Relaxed structures: Ta6MoW4Ru

In Ta6MoW4Ru, every Ru atom was replaced by Fe, Rh or Ir. Each began in the structure of Ta6MoW4Ru, and the atoms and the lattice relaxed within its symmetry.

Ta6MoW4Ru (Imm2), relaxed in HISS:
{"group": "Imm2", "cell": {"a": 4.539, "b": 6.418, "c": 13.55}, "sites": [["Mo", "2a", 0, 0, 0.1658], ["Ru", "2a", 0, 0, 0.5003], ["Ta", "4d", 0, 0.2479, 0.3337], ["Ta", "4d", 0, 0.2504, 0.6656], ["Ta", "4d", 0, 0.2513, 0.0006], ["W", "2a", 0, 0, 0.8338], ["W", "2b", 0, 0.5, 0.1677], ["W", "2b", 0, 0.5, 0.4989], ["W", "2b", 0, 0.5, 0.8336]]}

Ta6MoW4Fe (Imm2), relaxed in PBEsol:
{"group": "Imm2", "cell": {"a": 4.497, "b": 6.365, "c": 13.478}, "sites": [["Fe", "2a", 0, 0, 0.5003], ["Mo", "2a", 0, 0, 0.1661], ["Ta", "4d", 0, 0.2476, 0.3348], ["Ta", "4d", 0, 0.2489, 0.6648], ["Ta", "4d", 0, 0.2537, 0.0003], ["W", "2a", 0, 0, 0.8337], ["W", "2b", 0, 0.5, 0.1661], ["W", "2b", 0, 0.5, 0.4995], ["W", "2b", 0, 0.5, 0.8345]]}

Ta6MoW4Fe (Imm2), relaxed in HSE06:
{"group": "Imm2", "cell": {"a": 4.52, "b": 6.393, "c": 13.553}, "sites": [["Fe", "2a", 0, 0, 0.5002], ["Mo", "2a", 0, 0, 0.166], ["Ta", "4d", 0, 0.2469, 0.3351], ["Ta", "4d", 0, 0.2488, 0.6644], ["Ta", "4d", 0, 0.2543, 0.0005], ["W", "2a", 0, 0, 0.8337], ["W", "2b", 0, 0.5, 0.1663], ["W", "2b", 0, 0.5, 0.4992], ["W", "2b", 0, 0.5, 0.8346]]}

Ta6MoW4Rh (Imm2), relaxed in PBEsol:
{"group": "Imm2", "cell": {"a": 4.527, "b": 6.386, "c": 13.55}, "sites": [["Mo", "2a", 0, 0, 0.1665], ["Rh", "2a", 0, 0, 0.5003], ["Ta", "4d", 0, 0.2473, 0.0003], ["Ta", "4d", 0, 0.2508, 0.3324], ["Ta", "4d", 0, 0.252, 0.6673], ["W", "2a", 0, 0, 0.8333], ["W", "2b", 0, 0.5, 0.1656], ["W", "2b", 0, 0.5, 0.4995], ["W", "2b", 0, 0.5, 0.8349]]}

Ta6MoW4Rh (Imm2), relaxed in HSE06:
{"group": "Imm2", "cell": {"a": 4.545, "b": 6.418, "c": 13.614}, "sites": [["Mo", "2a", 0, 0, 0.1662], ["Rh", "2a", 0, 0, 0.5003], ["Ta", "4d", 0, 0.2473, 0.0005], ["Ta", "4d", 0, 0.2506, 0.3322], ["Ta", "4d", 0, 0.2524, 0.6673], ["W", "2a", 0, 0, 0.8335], ["W", "2b", 0, 0.5, 0.166], ["W", "2b", 0, 0.5, 0.4993], ["W", "2b", 0, 0.5, 0.8348]]}

Ta6MoW4Ir (Imm2), relaxed in PBEsol:
{"group": "Imm2", "cell": {"a": 4.526, "b": 6.39, "c": 13.561}, "sites": [["Ir", "2a", 0, 0, 0.5002], ["Mo", "2a", 0, 0, 0.1666], ["Ta", "4d", 0, 0.2475, 0.0003], ["Ta", "4d", 0, 0.2507, 0.3325], ["Ta", "4d", 0, 0.2519, 0.6672], ["W", "2a", 0, 0, 0.8332], ["W", "2b", 0, 0.5, 0.1656], ["W", "2b", 0, 0.5, 0.4995], ["W", "2b", 0, 0.5, 0.835]]}

Ta6MoW4Ir (Imm2), relaxed in HISS:
{"group": "Imm2", "cell": {"a": 4.538, "b": 6.412, "c": 13.593}, "sites": [["Ir", "2a", 0, 0, 0.5003], ["Mo", "2a", 0, 0, 0.1661], ["Ta", "4d", 0, 0.2481, 0.0005], ["Ta", "4d", 0, 0.25, 0.3324], ["Ta", "4d", 0, 0.2522, 0.667], ["W", "2a", 0, 0, 0.8336], ["W", "2b", 0, 0.5, 0.1661], ["W", "2b", 0, 0.5, 0.4991], ["W", "2b", 0, 0.5, 0.8349]]}

Ta6MoW4Ir (Imm2), relaxed in HSE06:
{"group": "Imm2", "cell": {"a": 4.545, "b": 6.422, "c": 13.623}, "sites": [["Ir", "2a", 0, 0, 0.5003], ["Mo", "2a", 0, 0, 0.1662], ["Ta", "4d", 0, 0.2478, 0.0004], ["Ta", "4d", 0, 0.2503, 0.3324], ["Ta", "4d", 0, 0.2522, 0.6671], ["W", "2a", 0, 0, 0.8335], ["W", "2b", 0, 0.5, 0.1659], ["W", "2b", 0, 0.5, 0.4993], ["W", "2b", 0, 0.5, 0.8349]]}
